Relaxed structures: PtAl

Films of PtAl were cut with (001) or (110) faces. Each has the bulk's composition, and bare surfaces. The in-plane lattice was held at the bulk's, and all atoms relaxed.

The (110) surface of PtAl (P213), 10.4 Å film, relaxed in PBE (VASP):
24
Lattice="4.9151 0 0 0 6.951 0 0 0 23.007" pbc="T T F"
Al 3.135 5.325 6.701
Al 4.221 1.118 7.245
Pt 0.694 5.915 7.248
Pt 1.785 1.648 7.844
Pt 4.167 3.475 8.135
Al 1.675 4.047 8.759
Pt 3.226 6.284 9.06
Al 0.773 0.02 9.582
Al 3.208 1.789 9.963
Al 4.17 4.547 10.633
Pt 0.739 2.407 10.656
Pt 1.697 5.186 11.237
Pt 4.154 0.027 11.77
Al 1.712 0.666 12.374
Pt 3.197 2.806 12.351
Al 0.751 3.424 13.044
Al 3.23 5.194 13.425
Pt 0.769 5.88 13.947
Al 4.133 1.166 14.248
Pt 1.709 1.738 14.872
Pt 4.243 3.565 15.163
Al 1.763 4.095 15.762
Pt 3.152 6.249 15.759
Al 0.678 6.839 16.306
